Computed properties of Mg2NbTe2 (P63/mmc)

Mg2NbTe2 was modelled from Mg2SbTe2 (P63/mmc; itself made from Ni2SbTe2 by substitution) by replacing Sb by Nb.

How was it computed?
VASP relaxed the cell in PBE+D3(BJ), with PBE PAW potentials (Mg, Nb_sv, Te), a 450 eV cutoff, Gaussian smearing of 0.1 eV.

Computing times, on virtual CPUs of a shared server
Method | k-points | One run
PBE+D3(BJ) (VASP) | 9×9×2 | 2.1 min on 1 CPU
One run is the wall time to compute the 10-atom cell from scratch, at fixed geometry with those k-points, plus any analysis of its bands, orbitals and charges, which differs between methods.

The cell's proportions changed by 34% as it relaxed. A machine-learned potential finds that this structure, once disturbed, distorts and gains at least 574 meV per atom. The density of states is a broadened average over interpolated bands, and can be 20% or more from the value at the Fermi level itself. In a related crystal, the density of states at E_F still moved on a denser k-mesh.

Where are the atoms?
The crystal is hexagonal (P63/mmc). Its primitive cell in extended XYZ format, in Å:
10
Lattice="4.6254 0 0 -2.3127 4.0057 0 0 0 12.7524" pbc="T T T"
Mg 0 0 1.671
Mg 0 0 8.047
Mg 0 0 11.082
Mg 0 0 4.705
Nb 0 2.67 3.188
Nb 2.313 1.335 9.564
Te 0 2.67 7.724
Te 2.313 1.335 1.347
Te 2.313 1.335 5.029
Te 0 2.67 11.405

What does the calculation predict?
Property | PBE+D3(BJ)
Formation energy (eV/atom) | 0.311
Volume per atom (Å³) | 23.63
Density of states at E_F (states/eV per atom) | 1.55

It has no band gap in PBE+D3(BJ), and the states at the Fermi level are mainly Nb d.

What is known of its stability?
In PBE+D3(BJ) it is unstable against its elements.